Tetragonal BaAl4Si3 from first principles

This crystal was derived from BaMg4Si3 (P4/mmm) by replacing Mg by Al.

PBE: plane-wave DFT (VASP), gave the structure
PET-MAD-S 1.6: machine-learned potential, relaxed for itself

Computing times, on virtual CPUs of a shared server
Method | k-points | One run
PBE (VASP) | 8×8×4 | 2 min on 1 CPU
r2SCAN+D3(BJ) (VASP) | 8×8×4 | 4.9 min on 1 CPU
PET-MAD-S 1.6 | n/a | under 1 s on 1 CPU
One run is the wall time to compute the 8-atom cell from scratch, at fixed geometry with those k-points, plus any analysis of its bands, orbitals and charges, which differs between methods.

The density of states is a broadened average over interpolated bands, and can be 20% or more from the value at the Fermi level itself.

Tetragonal, P4/mmm (No. 123), with a = 4.345 Å, c = 9.219 Å
Al 4i (0, 1/2, 0.350)
Si 1b (0, 0, 1/2), 2h (1/2, 1/2, 0.204)
Ba 1a (0, 0, 0)

At 0 K, PET-MAD-S 1.6 finds no imaginary vibration in a supercell of 32 atoms.

Method | Formation energy (eV/atom) | Volume per atom (Å³) | Bulk modulus (GPa) | Density of states at E_F (states/eV per atom)
PBE | −0.104 | 21.75 | n/a | 0.39
PET-MAD-S 1.6 | −0.145 | 21.40 | 50 | n/a

It has no band gap in PBE.